Relaxed structures: Bi

Superlattices of Bi and Sb were built with (10-10) interfaces. Each has n planes of Bi and then n of Sb, and n was varied. Each stands free: its atoms and lattice relaxed, so the two kinds of layer share one in-plane lattice. The two pure crystals are given unstrained, in the same structure.

BiSb (P2/m), 1 + 1 superlattice, relaxed in PBE:
{"group": "P2/m", "cell": {"a": 4.694, "b": 4.498, "c": 6.578, "beta": 94.64}, "sites": [["Bi", "2n", 0.0333, 0.5, 0.7374], ["Sb", "2m", 0.469, 0, 0.7779]]}

BiSb (P21/m), 2 + 2 superlattice, relaxed in PBE:
{"group": "P2_1/m", "cell": {"a": 6.528, "b": 4.476, "c": 9.51, "beta": 94.74}, "sites": [["Bi", "2e", 0.0197, 0.25, 0.1118], ["Bi", "2e", 0.4798, 0.25, 0.6495], ["Sb", "2e", 0.0133, 0.25, 0.6013], ["Sb", "2e", 0.4864, 0.25, 0.1368]]}

BiSb (P2/m), 3 + 3 superlattice, relaxed in PBE:
{"group": "P2/m", "cell": {"a": 7.782, "b": 4.479, "c": 11.842, "beta": 90.23}, "sites": [["Bi", "2m", 0.4999, 0, 0.7656], ["Bi", "2n", 0.3237, 0.5, 0.4356], ["Bi", "2n", 0.3269, 0.5, 0.9046], ["Sb", "2m", 0.1584, 0, 0.5683], ["Sb", "2m", 0.1616, 0, 0.1052], ["Sb", "2n", 0.0048, 0.5, 0.2322]]}

BiSb (P21/m), 4 + 4 superlattice, relaxed in PBE:
{"group": "P2_1/m", "cell": {"a": 11.099, "b": 4.483, "c": 11.904, "beta": 111.19}, "sites": [["Bi", "2e", 0.3033, 0.75, 0.2066], ["Bi", "2e", 0.3066, 0.75, 0.6731], ["Bi", "2e", 0.4333, 0.25, 0.0458], ["Bi", "2e", 0.4342, 0.25, 0.5764], ["Sb", "2e", 0.0579, 0.75, 0.4557], ["Sb", "2e", 0.0606, 0.75, 0.9156], ["Sb", "2e", 0.1797, 0.25, 0.2978], ["Sb", "2e", 0.18, 0.25, 0.8307]]}
